Magnetic moments of LuNi3Ga2 (P-62m)

The starting structure is Materials Project mp-1222813.

Method
VASP relaxed the atoms and the lattice in PBE, with PBE PAW potentials (Ni_pv, Ga_d, Lu_3), a 520 eV cutoff, Gaussian smearing of 0.1 eV and 4×4×7 k-points along the computed cell's own vectors. The spins are collinear and spin–orbit coupling is left out, so no moment has an orbital part. An atom's moment is the part within a sphere round it, so the atoms' moments needn't add up to the cell's.

Computing times, on virtual CPUs of a shared Intel Xeon server
Method | k-points | Work | Runs | Total CPU time
PBE (VASP) | 4×4×7 | 1 cell of 18 atoms, relaxed | 4 | 3.5 h
A total includes any relaxation, mostly from another method's geometry, and further runs for band edges, spin states, other properties or references, whose cells and meshes can differ.

The PBE formation energy is against the pure elements, each relaxed by the same method, and has no fitted corrections. In a test on known compounds, such values lay typically 0.05 eV per atom from measured enthalpies, and over 0.18 in one case of ten. It doesn't show whether the crystal is stable against other compounds.

Structure
The crystal is hexagonal (P-62m). Its 18-atom cell in JSON:
{"lattice_angstrom": [[8.6949, 0.0, 0.0], [-4.3474, 7.53, 0.0], [0.0, 0.0, 4.0535]], "species": ["Ni", "Ni", "Ni", "Ni", "Ni", "Ni", "Ni", "Ni", "Ni", "Ga", "Ga", "Ga", "Ga", "Ga", "Ga", "Lu", "Lu", "Lu"], "fractional": [[0.8255, 0.1994, 0.0], [0.8006, 0.6261, 0.0], [0.3739, 0.1745, 0.0], [0.1994, 0.8255, 0.0], [0.6261, 0.8006, 0.0], [0.1745, 0.3739, 0.0], [0.2946, 0.2946, 0.5], [0.7054, 0.0, 0.5], [0.0, 0.7054, 0.5], [0.4816, 0.4816, 0.0], [0.5184, 0.0, 0.0], [0.0, 0.5184, 0.0], [0.7299, 0.7299, 0.5], [0.2701, 0.0, 0.5], [0.0, 0.2701, 0.5], [0.6667, 0.3333, 0.5], [0.3333, 0.6667, 0.5], [0.0, 0.0, 0.0]]}

Spin moments in μB, in the same order of atoms:
PBE: 0.00 0.00 0.00 0.00 0.00 0.00 0.00 0.00 0.00 0.00 0.00 0.00 0.00 0.00 0.00 0.00 0.00 0.00

Results
Net spin moment of the 18-atom cell: PBE gives 0.00 μB
Formation energy: PBE gives −0.557 eV/atom
Volume: PBE gives 14.74 Å³ per atom

In PBE the state given has no atom with a moment of 0.1 μB or more, and no gap or one of under 0.1 eV. Its spins started with sizes of 1.5 μB on Ni. The crystal was first relaxed from a start with parallel spins, and two other patterns of signs were then tried at that geometry. Both ended with much the same moments as the first. An order that wasn't tried may lie lower. The relaxation kept the symmetry of the atoms and their starting spins. Any distortions of under 0.02 Å were then averaged out.